Relaxed structures: CaMgLa2

In CaMgLa2, one Ca atom in 8 was replaced by Sr, Zr or Ta. All runs used one cell of 32 atoms, in which the atoms and the lattice relaxed.

CaMgLa2 (P4/mmm), relaxed in r2SCAN:
{"group": "P4/mmm", "cell": {"a": 4.05, "c": 8.761}, "sites": [["Ca", "1a", 0, 0, 0], ["La", "2h", 0.5, 0.5, 0.2886], ["Mg", "1b", 0, 0, 0.5]]}

CaMgLa2 (P4/mmm), relaxed in r2SCAN+SOC:
{"group": "P4/mmm", "cell": {"a": 4.049, "c": 8.767}, "sites": [["Ca", "1a", 0, 0, 0], ["La", "2h", 0.5, 0.5, 0.2886], ["Mg", "1b", 0, 0, 0.5]]}

CaMgLa2 (P4/mmm), relaxed in HSE06:
{"group": "P4/mmm", "cell": {"a": 4.017, "c": 9.118}, "sites": [["Ca", "1a", 0, 0, 0], ["La", "2h", 0.5, 0.5, 0.2966], ["Mg", "1b", 0, 0, 0.5]]}

Sr substituting for Ca in CaMgLa2 (P4/mmm), 1 in 8, relaxed in r2SCAN:
{"group": "I4/mmm", "cell": {"a": 11.458, "c": 17.693}, "sites": [["Ca", "2b", 0, 0, 0.5], ["Ca", "4c", 0, 0.5, 0], ["Ca", "8h", 0.2482, 0.2482, 0.5], ["La", "16n", 0, 0.2498, 0.3544], ["La", "16n", 0, 0.2525, 0.1458], ["Mg", "4d", 0, 0.5, 0.25], ["Mg", "4e", 0, 0, 0.2483], ["Mg", "8f", 0.25, 0.25, 0.25], ["Sr", "2a", 0, 0, 0]]}

Sr substituting for Ca in CaMgLa2 (P4/mmm), 1 in 8, relaxed in PBEsol:
{"group": "I4/mmm", "cell": {"a": 11.287, "c": 17.036}, "sites": [["Ca", "2b", 0, 0, 0.5], ["Ca", "4c", 0, 0.5, 0], ["Ca", "8h", 0.2488, 0.2488, 0.5], ["La", "16n", 0, 0.25, 0.3571], ["La", "16n", 0, 0.2521, 0.1434], ["Mg", "4d", 0, 0.5, 0.25], ["Mg", "4e", 0, 0, 0.2492], ["Mg", "8f", 0.25, 0.25, 0.25], ["Sr", "2a", 0, 0, 0]]}

Sr substituting for Ca in CaMgLa2 (P4/mmm), 1 in 8, relaxed in r2SCAN+SOC:
{"group": "I4/mmm", "cell": {"a": 11.455, "c": 17.707}, "sites": [["Ca", "2b", 0, 0, 0.5], ["Ca", "4c", 0, 0.5, 0], ["Ca", "8h", 0.2482, 0.2482, 0.5], ["La", "16n", 0, 0.2498, 0.3544], ["La", "16n", 0, 0.2525, 0.1457], ["Mg", "4d", 0, 0.5, 0.25], ["Mg", "4e", 0, 0, 0.2483], ["Mg", "8f", 0.25, 0.25, 0.25], ["Sr", "2a", 0, 0, 0]]}

Sr substituting for Ca in CaMgLa2 (P4/mmm), 1 in 8, relaxed in HSE06:
{"group": "I4/mmm", "cell": {"a": 11.374, "c": 18.364}, "sites": [["Ca", "2b", 0, 0, 0.5], ["Ca", "4c", 0, 0.5, 0], ["Ca", "8h", 0.248, 0.248, 0.5], ["La", "16n", 0, 0.2496, 0.3511], ["La", "16n", 0, 0.252, 0.1495], ["Mg", "4d", 0, 0.5, 0.25], ["Mg", "4e", 0, 0, 0.2486], ["Mg", "8f", 0.25, 0.25, 0.25], ["Sr", "2a", 0, 0, 0]]}

Zr substituting for Ca in CaMgLa2 (P4/mmm), 1 in 8, relaxed in r2SCAN:
{"group": "I4/mmm", "cell": {"a": 11.465, "c": 17.029}, "sites": [["Ca", "2b", 0, 0, 0.5], ["Ca", "4c", 0, 0.5, 0], ["Ca", "8h", 0.2462, 0.2462, 0], ["La", "16n", 0, 0.2358, 0.1379], ["La", "16n", 0, 0.2524, 0.3579], ["Mg", "4d", 0, 0.5, 0.25], ["Mg", "4e", 0, 0, 0.2589], ["Mg", "8f", 0.25, 0.25, 0.25], ["Zr", "2a", 0, 0, 0]]}

Zr substituting for Ca in CaMgLa2 (P4/mmm), 1 in 8, relaxed in PBEsol:
{"group": "I4/mmm", "cell": {"a": 11.236, "c": 16.659}, "sites": [["Ca", "2b", 0, 0, 0.5], ["Ca", "4c", 0, 0.5, 0], ["Ca", "8h", 0.2461, 0.2461, 0], ["La", "16n", 0, 0.2369, 0.137], ["La", "16n", 0, 0.2517, 0.3597], ["Mg", "4d", 0, 0.5, 0.25], ["Mg", "4e", 0, 0, 0.2577], ["Mg", "8f", 0.25, 0.25, 0.25], ["Zr", "2a", 0, 0, 0]]}

Zr substituting for Ca in CaMgLa2 (P4/mmm), 1 in 8, relaxed in r2SCAN+SOC:
{"group": "I4/mmm", "cell": {"a": 11.462, "c": 17.04}, "sites": [["Ca", "2b", 0, 0, 0.5], ["Ca", "4c", 0, 0.5, 0], ["Ca", "8h", 0.2462, 0.2462, 0], ["La", "16n", 0, 0.2358, 0.1379], ["La", "16n", 0, 0.2524, 0.3578], ["Mg", "4d", 0, 0.5, 0.25], ["Mg", "4e", 0, 0, 0.2588], ["Mg", "8f", 0.25, 0.25, 0.25], ["Zr", "2a", 0, 0, 0]]}

Zr substituting for Ca in CaMgLa2 (P4/mmm), 1 in 8, relaxed in HSE06:
{"group": "I4/mmm", "cell": {"a": 11.358, "c": 17.663}, "sites": [["Ca", "2b", 0, 0, 0.5], ["Ca", "4c", 0, 0.5, 0], ["Ca", "8h", 0.2466, 0.2466, 0], ["La", "16n", 0, 0.2363, 0.1402], ["La", "16n", 0, 0.2523, 0.353], ["Mg", "4d", 0, 0.5, 0.25], ["Mg", "4e", 0, 0, 0.2571], ["Mg", "8f", 0.25, 0.25, 0.25], ["Zr", "2a", 0, 0, 0]]}

Ta substituting for Ca in CaMgLa2 (P4/mmm), 1 in 8, relaxed in r2SCAN:
{"group": "I4/mmm", "cell": {"a": 11.524, "c": 16.637}, "sites": [["Ca", "2b", 0, 0, 0.5], ["Ca", "4c", 0, 0.5, 0], ["Ca", "8h", 0.2479, 0.2479, 0], ["La", "16n", 0, 0.2272, 0.1335], ["La", "16n", 0, 0.2532, 0.359], ["Mg", "4d", 0, 0.5, 0.25], ["Mg", "4e", 0, 0, 0.2636], ["Mg", "8f", 0.25, 0.25, 0.25], ["Ta", "2a", 0, 0, 0]]}

Ta substituting for Ca in CaMgLa2 (P4/mmm), 1 in 8, relaxed in PBEsol:
{"group": "I4/mmm", "cell": {"a": 11.284, "c": 16.323}, "sites": [["Ca", "2b", 0, 0, 0.5], ["Ca", "4c", 0, 0.5, 0], ["Ca", "8h", 0.2481, 0.2481, 0], ["La", "16n", 0, 0.2294, 0.1326], ["La", "16n", 0, 0.2523, 0.3606], ["Mg", "4d", 0, 0.5, 0.25], ["Mg", "4e", 0, 0, 0.2612], ["Mg", "8f", 0.25, 0.25, 0.25], ["Ta", "2a", 0, 0, 0]]}

Ta substituting for Ca in CaMgLa2 (P4/mmm), 1 in 8, relaxed in r2SCAN+SOC:
{"group": "I4/mmm", "cell": {"a": 11.524, "c": 16.642}, "sites": [["Ca", "2b", 0, 0, 0.5], ["Ca", "4c", 0, 0.5, 0], ["Ca", "8h", 0.2479, 0.2479, 0], ["La", "16n", 0, 0.2275, 0.1336], ["La", "16n", 0, 0.2533, 0.3591], ["Mg", "4d", 0, 0.5, 0.25], ["Mg", "4e", 0, 0, 0.2634], ["Mg", "8f", 0.25, 0.25, 0.25], ["Ta", "2a", 0, 0, 0]]}

Ta substituting for Ca in CaMgLa2 (P4/mmm), 1 in 8, relaxed in HSE06:
{"group": "I4/mmm", "cell": {"a": 11.412, "c": 17.231}, "sites": [["Ca", "2b", 0, 0, 0.5], ["Ca", "4c", 0, 0.5, 0], ["Ca", "8h", 0.2482, 0.2482, 0], ["La", "16n", 0, 0.2279, 0.1351], ["La", "16n", 0, 0.2526, 0.3547], ["Mg", "4d", 0, 0.5, 0.25], ["Mg", "4e", 0, 0, 0.2609], ["Mg", "8f", 0.25, 0.25, 0.25], ["Ta", "2a", 0, 0, 0]]}
